Computed properties of CaNi4Sb2 (I4/mcm)

The starting structure is a calculated one, made by putting other elements into a structure from the Materials Project or the Crystallography Open Database and relaxing it with the learned potential PET-OMat.

Structure relaxed by r2SCAN in our DFT code. Also run on that structure: the hybrid HSE06 (our DFT code). Relaxed separately: PBEsol (our DFT code) and the machine-learned potential SevenNet-l3i5.

Computing times, on virtual CPUs of a shared AMD EPYC server
Method | k-points | One run
r2SCAN (our DFT code) | 6×6×6 | 94 s on 1 CPU
r2SCAN (VASP) | 6×6×6 | not given
PBEsol (our DFT code) | 6×6×6 | 68 s on 1 CPU
r2SCAN-L (VASP) | 6×6×6 | not given
r2SCAN+rVV10 (our DFT code) | 6×6×6 | 55 s on 1 CPU
HSE06 (our DFT code) | 6×6×6 | 75 s on 12 CPUs
SevenNet-l3i5 | n/a | under 1 s on 1 CPU
PBEsol+DMFT (w2dynamics) | 6×6×6 | not given
One run is the wall time to compute the 14-atom cell from scratch, at fixed geometry with those k-points, plus any analysis of its bands, orbitals and charges, which differs between methods. DMFT's k-points and times are for primitive cells, which can have fewer atoms, and one run covers its bands and all the iterations of its loop.

The properties listed below are for a state with no moment on Ni. HSE06 tends to make a metal's bands too wide and its moments too large, so a GGA is often nearer to measurement. The density of states is a broadened average over interpolated bands, and can be 20% or more from the value at the Fermi level itself.

The crystal is tetragonal, I4/mcm (No. 140), with a = 7.700 Å, c = 7.640 Å. Its sites are Ca 4a (0, 0, 1/4); Ni 16l (0.359, 0.141, 0.164); Sb 8h (0.157, 0.343, 0).

Property | r2SCAN | HSE06 | PBEsol | SevenNet-l3i5
Formation energy (eV/atom) | −0.378 | n/a | −0.413 | −0.413
Volume per atom (Å³) | 16.18 | n/a | 15.93 | 16.53
Bulk modulus (GPa) | n/a | n/a | 128 | 107
Density of states within 0.4 eV of E_F (states/eV per atom) | 0.59 | 0.43 | 0.61 | n/a
Shear modulus (GPa) | n/a | n/a | 35 | 30
Debye temperature from elasticity (K) | n/a | n/a | 284 | 264
Highest phonon at Γ (cm⁻¹) | n/a | n/a | 272 | 253

It has no band gap in r2SCAN, and the states at the Fermi level are mainly Ni d. It has none in HSE06 either. Dynamical mean-field theory (PBEsol+DMFT in w2dynamics; U = 8.5 eV and J = 0.93 eV on Ni d; a static U of 2 eV on Sb p) describes the paramagnet at 600 K. Such results depend on U and J, and some true Mott insulators stay metals. The paramagnet is a Fermi liquid. It has a mass enhancement of 1.4 and no large unscreened d moment.

At 0 K, PBEsol finds no imaginary vibration at the zone centre.